Monoclinic Ni2MoWO8 from first principles

Ni2MoWO8 was modelled from NiMoO4 (C2/m) by replacing 50% of the Mo by W in an ordered pattern.

Method
VASP relaxed the cell in r2SCAN, with PBE PAW potentials (O, Ni, Mo_sv, W_sv), a 520 eV cutoff, Gaussian smearing of 0.02 eV. That geometry also served for G0W0@r2SCAN (VASP). A copy was also relaxed with PBEsol (VASP).

Computing times, on virtual CPUs of a shared Intel Xeon server
Method | k-points | One run
r2SCAN (VASP) | 3×3×3 | not given
r2SCAN (GPAW) | 3×3×3 | 66 min on 8 CPUs
PBEsol (VASP) | 3×3×3 | not given
mBJ (VASP) | 3×3×3 | not given
MS1 (VASP) | 3×3×3 | not given
HSE06 (VASP) | 2×2×2 | not given
G0W0@r2SCAN (VASP) | 2×2×2 | not given
PBEsol+DMFT (w2dynamics) | 6×6×6 | not given
One run is the wall time to compute the 24-atom cell from scratch, at fixed geometry with those k-points, plus any analysis of its bands, orbitals and charges, which differs between methods. DMFT's k-points and times are for primitive cells, which can have fewer atoms, and one run covers its bands and all the iterations of its loop.

The G0W0@r2SCAN gap is rough, as its basis and k-mesh aren't fully converged. Spin-orbit coupling is left out of the properties listed below, though the crystal holds W. The spins were started parallel, and another order may lie lower.

Structure
data_Ni2MoWO8
_symmetry_space_group_name_H-M 'C2/m'
_symmetry_Int_Tables_number 12
_cell_length_a 9.574
_cell_length_b 8.748
_cell_length_c 7.676
_cell_angle_alpha 90
_cell_angle_beta 114.2
_cell_angle_gamma 90
loop_
_atom_site_label
_atom_site_fract_x
_atom_site_fract_y
_atom_site_fract_z
O1 0.1508 0 0.0643
O2 0.1529 0 0.5862
O3 0.0038 0.1504 0.7392
O4 0.3432 0.1607 0.4225
O5 0.1602 0.3421 0.0785
Ni1 0 0.1868 0
Ni2 0.1855 0 0.343
Mo1 0 0.2189 0.5
W1 0.7835 0 0.1389

Properties
Band gap (eV): r2SCAN gives 2.27, G0W0@r2SCAN gives 3.88, PBEsol gives 0.98
Formation energy (eV/atom): r2SCAN gives −1.925, PBEsol gives −1.664
Spin moment per atom (μB): r2SCAN gives 0.33, PBEsol gives 0.33
Volume per atom (Å³): r2SCAN gives 12.22, PBEsol gives 11.99

In r2SCAN the valence edge is mainly Ni d; the conduction edge is mainly Ni d and Mo d. Dynamical mean-field theory (PBEsol+DMFT in w2dynamics; U = 3.7 eV and J = 0.53 eV on Mo d; U = 8.9 eV and J = 0.93 eV on Ni d; a static U of 8 eV on O p) describes the paramagnet at 600 K. Such results depend on U and J, and a gap is typically 0.6 eV off. The paramagnet is an insulator, whose states are 59% Ni and Mo d just below the gap and 61% just above. It has a gap of about 3.1 eV and unscreened d moments of up to 1.8 μB.

Stability
At 0 K, the machine-learned potential PET-OMat-S finds no imaginary vibration at the zone centre.